Relaxed structures: Zr4SnS8

One point defect at a time was put into Zr4SnS8: S interstitial; Zr interstitial. The perfect cell has 26 atoms. Its lattice was held, and the atoms relaxed.

A neutral S interstitial in Zr4SnS8 (R-3m), 26-atom cell, relaxed in r2SCAN:
27
Lattice="-7.2805 0 0 3.6403 -6.3051 0 0 4.2034 13.6973" pbc="T T T"
Zr -1.801 -3.016 0.199
Zr 1.71 -3.016 0.199
Zr -0.045 0.042 0.151
Zr -0.045 -6.111 0.339
S -3.686 -4.135 1.62
S -5.539 -0.916 1.741
S -1.832 -0.916 1.741
S -0.045 -4.022 1.769
Sn -3.686 -2.173 3.395
S -1.863 -3.229 5.135
S 1.773 -3.229 5.135
S -3.686 -0.013 5.086
S -0.045 -0.029 5.135
Zr -1.873 -1.077 6.59
Zr 1.783 -1.077 6.59
Zr -3.686 2.002 6.656
Zr -0.045 2.027 6.68
S -0.045 -2.149 8.005
S -3.686 -2.136 8.08
S -5.507 0.971 8.123
S -1.864 0.971 8.123
Sn -0.045 -0.908 10.441
S -3.686 2.847 10.481
S -0.045 2.204 12.347
S -1.863 -0.922 12.433
S 1.772 -0.922 12.433
S -3.686 2.315 12.508

A neutral S interstitial in Zr4SnS8 (R-3m), 26-atom cell, relaxed in PBEsol:
27
Lattice="-7.1499 0 0 3.5749 -6.192 0 0 4.128 13.6344" pbc="T T T"
Zr 3.53 -6.144 0.122
Zr -1.78 -2.953 0.194
Zr 1.691 -2.953 0.194
Zr -0.045 -5.998 0.303
S -3.619 -4.071 1.625
S -5.443 -0.884 1.738
S -1.796 -0.884 1.738
S -0.045 -3.945 1.761
Sn -3.619 -2.123 3.388
S -1.818 -3.203 5.108
S 1.729 -3.203 5.108
S -0.045 -0.061 5.109
S -3.619 -0.021 5.07
Zr -1.843 -1.091 6.582
Zr 1.754 -1.091 6.582
Zr -3.619 1.947 6.662
Zr -0.045 1.963 6.657
S -0.045 -2.135 8.029
S -3.619 -2.13 8.084
S -5.415 0.924 8.142
S -1.824 0.924 8.142
Sn -0.045 -0.73 10.363
S -3.619 2.886 10.372
S -1.835 -0.89 12.336
S 1.746 -0.89 12.336
S -0.045 2.152 12.252
S -3.619 2.278 12.395

A neutral Zr interstitial in Zr4SnS8 (R-3m), 26-atom cell, relaxed in r2SCAN:
{"group": "C2/m", "cell": {"a": 12.61, "b": 7.281, "c": 14.328, "beta": 107.06}, "sites": [["S", "4i", 0.1151, 0.5, 0.848], ["S", "4i", 0.1176, 0, 0.8407], ["S", "4i", 0.124, 0.5, 0.382], ["S", "4i", 0.1253, 0, 0.3728], ["S", "8j", 0.1287, 0.2571, 0.1519], ["S", "8j", 0.1296, 0.2575, 0.6206], ["Sn", "2b", 0, 0.5, 0], ["Sn", "2c", 0, 0, 0.5], ["Zr", "2d", 0, 0.5, 0.5], ["Zr", "4i", 0.2487, 0.5, 0.7418], ["Zr", "4i", 0.2494, 0, 0.7334], ["Zr", "8j", 0.0015, 0.2508, 0.2648]]}

A neutral Zr interstitial in Zr4SnS8 (R-3m), 26-atom cell, relaxed in PBEsol:
{"group": "C2/m", "cell": {"a": 12.384, "b": 7.15, "c": 14.246, "beta": 106.84}, "sites": [["S", "4i", 0.1147, 0, 0.3489], ["S", "4i", 0.1175, 0.5, 0.3411], ["S", "4i", 0.1266, 0, 0.8843], ["S", "4i", 0.1278, 0.5, 0.875], ["S", "8j", 0.1276, 0.2426, 0.6508], ["S", "8j", 0.1316, 0.2419, 0.1191], ["Sn", "2b", 0, 0.5, 0], ["Sn", "2c", 0, 0, 0.5], ["Zr", "2a", 0, 0, 0], ["Zr", "4i", 0.2493, 0.5, 0.233], ["Zr", "4i", 0.2498, 0, 0.2433], ["Zr", "8j", 0.0018, 0.2489, 0.7668]]}
